Relaxed structures: Sc4SeS3

In Sc4SeS3, one S atom in 12 (site 1 of 2) was replaced by P, Cl or Br. All runs used one cell of 32 atoms, in which the atoms and the lattice relaxed.

Sc4SeS3 (Cmmm), relaxed in r2SCAN:
{"group": "Cmmm", "cell": {"a": 7.483, "b": 10.554, "c": 3.722}, "sites": [["S", "2d", 0, 0, 0.5], ["S", "4e", 0.25, 0.25, 0], ["Sc", "4g", 0.2279, 0, 0], ["Sc", "4j", 0, 0.2382, 0.5], ["Se", "2c", 0, 0.5, 0.5]]}

Sc4SeS3 (Cmmm), relaxed in HSE06:
{"group": "Cmmm", "cell": {"a": 7.45, "b": 10.518, "c": 3.71}, "sites": [["S", "2d", 0, 0, 0.5], ["S", "4e", 0.25, 0.25, 0], ["Sc", "4g", 0.2254, 0, 0], ["Sc", "4j", 0, 0.2367, 0.5], ["Se", "2c", 0, 0.5, 0.5]]}

Sc4SeS3 (Cmmm), relaxed in HSE12s:
{"group": "Cmmm", "cell": {"a": 7.445, "b": 10.506, "c": 3.706}, "sites": [["S", "2d", 0, 0, 0.5], ["S", "4e", 0.25, 0.25, 0], ["Sc", "4g", 0.2258, 0, 0], ["Sc", "4j", 0, 0.2371, 0.5], ["Se", "2c", 0, 0.5, 0.5]]}

P substituting for S (site 1 of 2) in Sc4SeS3 (Cmmm), 1 in 12, relaxed in r2SCAN:
{"group": "Immm", "cell": {"a": 7.501, "b": 10.571, "c": 14.898}, "sites": [["P", "2c", 0, 0, 0.5], ["S", "2a", 0, 0, 0], ["S", "4i", 0, 0, 0.2502], ["S", "16o", 0.2494, 0.2495, 0.1253], ["Sc", "4g", 0, 0.2386, 0], ["Sc", "4h", 0, 0.2388, 0.5], ["Sc", "8l", 0, 0.2388, 0.25], ["Sc", "8m", 0.2278, 0, 0.1245], ["Sc", "8m", 0.2299, 0, 0.3757], ["Se", "2b", 0, 0.5, 0.5], ["Se", "2d", 0, 0.5, 0], ["Se", "4j", 0, 0.5, 0.2509]]}

P substituting for S (site 1 of 2) in Sc4SeS3 (Cmmm), 1 in 12, relaxed in PBEsol:
{"group": "Immm", "cell": {"a": 7.412, "b": 10.443, "c": 14.711}, "sites": [["P", "2a", 0, 0, 0], ["S", "2c", 0, 0, 0.5], ["S", "4i", 0, 0, 0.2498], ["S", "16o", 0.2496, 0.2496, 0.3748], ["Sc", "4g", 0, 0.24, 0], ["Sc", "4h", 0, 0.2393, 0.5], ["Sc", "8l", 0, 0.2392, 0.2501], ["Sc", "8m", 0.2286, 0, 0.3753], ["Sc", "8m", 0.2312, 0, 0.1249], ["Se", "2b", 0, 0.5, 0.5], ["Se", "2d", 0, 0.5, 0], ["Se", "4j", 0, 0.5, 0.2488]]}

P substituting for S (site 1 of 2) in Sc4SeS3 (Cmmm), 1 in 12, relaxed in HSE06:
{"group": "Immm", "cell": {"a": 7.474, "b": 10.533, "c": 14.839}, "sites": [["P", "2a", 0, 0, 0], ["S", "2c", 0, 0, 0.5], ["S", "4i", 0, 0, 0.2497], ["S", "16o", 0.2494, 0.2495, 0.3747], ["Sc", "4g", 0, 0.238, 0], ["Sc", "4h", 0, 0.2373, 0.5], ["Sc", "8l", 0, 0.2371, 0.2498], ["Sc", "8m", 0.2251, 0, 0.3755], ["Sc", "8m", 0.2281, 0, 0.1246], ["Se", "2b", 0, 0.5, 0.5], ["Se", "2d", 0, 0.5, 0], ["Se", "4j", 0, 0.5, 0.2489]]}

Cl substituting for S (site 1 of 2) in Sc4SeS3 (Cmmm), 1 in 12, relaxed in r2SCAN:
{"group": "Immm", "cell": {"a": 7.462, "b": 10.556, "c": 14.939}, "sites": [["Cl", "2a", 0, 0, 0], ["S", "2c", 0, 0, 0.5], ["S", "4i", 0, 0, 0.2509], ["S", "16o", 0.2497, 0.2492, 0.1248], ["Sc", "4g", 0, 0.2455, 0], ["Sc", "4h", 0, 0.2388, 0.5], ["Sc", "8l", 0, 0.2371, 0.2501], ["Sc", "8m", 0.227, 0, 0.3736], ["Sc", "8m", 0.2319, 0, 0.1314], ["Se", "2b", 0, 0.5, 0.5], ["Se", "2d", 0, 0.5, 0], ["Se", "4j", 0, 0.5, 0.2483]]}

Cl substituting for S (site 1 of 2) in Sc4SeS3 (Cmmm), 1 in 12, relaxed in PBEsol:
{"group": "Immm", "cell": {"a": 7.38, "b": 10.427, "c": 14.733}, "sites": [["Cl", "2a", 0, 0, 0], ["S", "2c", 0, 0, 0.5], ["S", "4i", 0, 0, 0.2506], ["S", "16o", 0.2497, 0.2496, 0.1249], ["Sc", "4g", 0, 0.2433, 0], ["Sc", "4h", 0, 0.2389, 0.5], ["Sc", "8l", 0, 0.2381, 0.2501], ["Sc", "8m", 0.2282, 0, 0.3743], ["Sc", "8m", 0.2315, 0, 0.1291], ["Se", "2b", 0, 0.5, 0.5], ["Se", "2d", 0, 0.5, 0], ["Se", "4j", 0, 0.5, 0.2491]]}

Cl substituting for S (site 1 of 2) in Sc4SeS3 (Cmmm), 1 in 12, relaxed in HSE06:
{"group": "Immm", "cell": {"a": 7.43, "b": 10.516, "c": 14.898}, "sites": [["Cl", "2c", 0, 0, 0.5], ["S", "2a", 0, 0, 0], ["S", "4i", 0, 0, 0.2486], ["S", "16o", 0.2498, 0.2492, 0.3752], ["Sc", "4g", 0, 0.2381, 0], ["Sc", "4h", 0, 0.2447, 0.5], ["Sc", "8l", 0, 0.2349, 0.2501], ["Sc", "8m", 0.2247, 0, 0.1274], ["Sc", "8m", 0.2283, 0, 0.3672], ["Se", "2b", 0, 0.5, 0.5], ["Se", "2d", 0, 0.5, 0], ["Se", "4j", 0, 0.5, 0.2518]]}

Br substituting for S (site 1 of 2) in Sc4SeS3 (Cmmm), 1 in 12, relaxed in r2SCAN:
{"group": "Immm", "cell": {"a": 7.472, "b": 10.597, "c": 15.034}, "sites": [["Br", "2a", 0, 0, 0], ["S", "2c", 0, 0, 0.5], ["S", "4i", 0, 0, 0.2514], ["S", "16o", 0.25, 0.2511, 0.3751], ["Sc", "4g", 0, 0.2554, 0], ["Sc", "4h", 0, 0.2395, 0.5], ["Sc", "8l", 0, 0.2365, 0.2501], ["Sc", "8m", 0.2251, 0, 0.3733], ["Sc", "8m", 0.24, 0, 0.1373], ["Se", "2b", 0, 0.5, 0.5], ["Se", "2d", 0, 0.5, 0], ["Se", "4j", 0, 0.5, 0.2439]]}

Br substituting for S (site 1 of 2) in Sc4SeS3 (Cmmm), 1 in 12, relaxed in PBEsol:
{"group": "Immm", "cell": {"a": 7.386, "b": 10.464, "c": 14.841}, "sites": [["Br", "2a", 0, 0, 0], ["S", "2c", 0, 0, 0.5], ["S", "4i", 0, 0, 0.2511], ["S", "16o", 0.25, 0.2508, 0.375], ["Sc", "4g", 0, 0.2539, 0], ["Sc", "4h", 0, 0.2396, 0.5], ["Sc", "8l", 0, 0.238, 0.2504], ["Sc", "8m", 0.2262, 0, 0.3743], ["Sc", "8m", 0.2417, 0, 0.1358], ["Se", "2b", 0, 0.5, 0.5], ["Se", "2d", 0, 0.5, 0], ["Se", "4j", 0, 0.5, 0.2435]]}

Br substituting for S (site 1 of 2) in Sc4SeS3 (Cmmm), 1 in 12, relaxed in HSE06:
{"group": "Immm", "cell": {"a": 7.446, "b": 10.567, "c": 14.989}, "sites": [["Br", "2a", 0, 0, 0], ["S", "2c", 0, 0, 0.5], ["S", "4i", 0, 0, 0.2522], ["S", "16o", 0.2498, 0.2514, 0.3751], ["Sc", "4g", 0, 0.2556, 0], ["Sc", "4h", 0, 0.2387, 0.5], ["Sc", "8l", 0, 0.2337, 0.2494], ["Sc", "8m", 0.2227, 0, 0.3723], ["Sc", "8m", 0.2357, 0, 0.139], ["Se", "2b", 0, 0.5, 0.5], ["Se", "2d", 0, 0.5, 0], ["Se", "4j", 0, 0.5, 0.2438]]}

Br substituting for S (site 1 of 2) in Sc4SeS3 (Cmmm), 1 in 12, relaxed in HSE12s:
{"group": "Immm", "cell": {"a": 7.439, "b": 10.553, "c": 14.97}, "sites": [["Br", "2a", 0, 0, 0], ["S", "2c", 0, 0, 0.5], ["S", "4i", 0, 0, 0.2522], ["S", "16o", 0.2498, 0.2513, 0.3751], ["Sc", "4g", 0, 0.255, 0], ["Sc", "4h", 0, 0.2388, 0.5], ["Sc", "8l", 0, 0.2344, 0.2496], ["Sc", "8m", 0.2235, 0, 0.3727], ["Sc", "8m", 0.236, 0, 0.1384], ["Se", "2b", 0, 0.5, 0.5], ["Se", "2d", 0, 0.5, 0], ["Se", "4j", 0, 0.5, 0.244]]}
